Cs2Al2Sb2S (C2/m)

Cs2Al2Sb2S was built from Cs2Al2P2S (C2/m) by replacing P by Sb.

Method
r2SCAN: meta-GGA DFT (our DFT code), gave the structure
HSE06: hybrid DFT (our DFT code), at the r2SCAN geometry
PBEsol: plane-wave DFT (our DFT code), relaxed for itself

Computing times, on virtual CPUs of a shared AMD EPYC server
Method | k-points | One run
r2SCAN (our DFT code) | 7×7×7 | 1.8 min on 1 CPU
PBEsol (our DFT code) | 7×7×7 | 61 s on 1 CPU
mBJ (VASP) | 7×7×7 | not given
TM (VASP) | 7×7×7 | not given
PBEsol0 (VASP) | 4×4×4 | not given
HSE06 (our DFT code) | 4×4×4 | 62 s on 2 CPUs
RPA@r2SCAN (VASP) | n/a | not given
One run is the wall time to compute the 7-atom cell from scratch, at fixed geometry with those k-points, plus any analysis of its bands, orbitals and charges, which differs between methods. The RPA's time for a cell covers about twenty starts of its program, on the primitive cell and several k-meshes, which count as one run.

Spin-orbit coupling is left out of the properties listed below, though the crystal holds Sb. The formation energy's elemental references include the S8 molecule.

Structure
The crystal is monoclinic (C2/m). Its primitive cell in POSCAR format:
Cs2Al2Sb2S
1.0
-4.3812 0 0
2.1906 6.9266 -0.075
2.1906 2.2756 -7.9296
Al Sb S Cs
2 2 1 2
Direct
0.8194 0.6924 0.9465
0.1806 0.3076 0.0535
0.798 0.3679 0.2282
0.202 0.6321 0.7718
0 0 0
0.5627 0.7926 0.3328
0.4373 0.2074 0.6672

Al has 1 S at 2.30 and 3 Sb at 2.72 to 2.73 Å.

Stability
At 0 K, r2SCAN finds no imaginary vibration at the zone centre. The RPA's numerical error is about 5 meV per atom in a crystal with a clear gap and 15 in one without, or at times three times that, so it doesn't resolve smaller differences. In RPA@r2SCAN (VASP), at the r2SCAN geometry, this crystal's formation energy from the elements is −0.864 eV/atom.

Properties
Band gap (eV): r2SCAN gives 1.18, HSE06 gives 1.41, PBEsol gives 0.83
Formation energy (eV/atom): r2SCAN gives −0.816, PBEsol gives −0.660
Volume per atom (Å³): r2SCAN gives 34.27, PBEsol gives 33.01
Mean static permittivity: r2SCAN gives 10.2
Bulk modulus (GPa): PBEsol gives 23
Harmonic-mean electron mass (m_e): r2SCAN gives 0.288, PBEsol gives 0.258

In r2SCAN the gap is indirect; the valence edge is mainly Sb p; the conduction edge is mainly Al s and Sb p. The hybrid PBEsol0 in the program VASP disagrees on the band gap, giving 2.04 eV.